Crystal record: InAl3O6 (Pm)

InAl3O6 was derived from GaAl3O6 (Pm; itself made from Al2O3 by substitution) by replacing Ga by In.

VASP relaxed the cell in PBE, with PBE PAW potentials (O, Al, In_d), a 520 eV cutoff, Gaussian smearing of 0.02 eV. That geometry also served for rSCAN (VASP). A copy was also relaxed with the machine-learned potential MACE-MPA-0.

Computing times, on virtual CPUs of a shared server
Method | k-points | One run
PBE (VASP) | 5×9×5 | 2.1 min on 1 CPU
rSCAN (VASP) | 5×9×5 | 2.5 min on 2 CPUs
MACE-MPA-0 | n/a | under 1 s on 1 CPU
One run is the wall time to compute the 10-atom cell from scratch, at fixed geometry with those k-points, plus any analysis of its bands, orbitals and charges, which differs between methods.

The crystal is monoclinic (Pm). Its primitive cell in extended XYZ format, in Å:
10
Lattice="5.635 0 0.144 0 3.0181 0 -1.7177 0 6.4971" pbc="T T T"
O -1.39 0 5.925
O 1.97 0 1.844
O 0.06 0 3.407
O 0.878 1.509 5.971
O 4.434 1.509 1.703
O 2.863 1.509 3.781
Al 3.918 0 2.731
Al 1.903 0 0.086
Al 1.102 1.509 2.94
In 2.939 1.509 5.984

In has 5 O at 2.00 to 2.23 Å.

Band gap (eV): PBE gives 1.60, rSCAN gives 2.13
Formation energy (eV/atom): PBE gives −2.416, MACE-MPA-0 gives −2.560
Volume per atom (Å³): PBE gives 11.12, MACE-MPA-0 gives 11.16
Bulk modulus (GPa): MACE-MPA-0 gives 136
Harmonic-mean electron mass (m_e): PBE gives 0.330, rSCAN gives 0.363
Harmonic-mean hole mass (m_e): PBE gives 2.99, rSCAN gives 2.99

In PBE the gap is indirect; the valence edge is mainly O p; the conduction edge is mainly In s, O s and O p.

At 0 K, MACE-MPA-0 finds no imaginary vibration in a supercell of 20 atoms.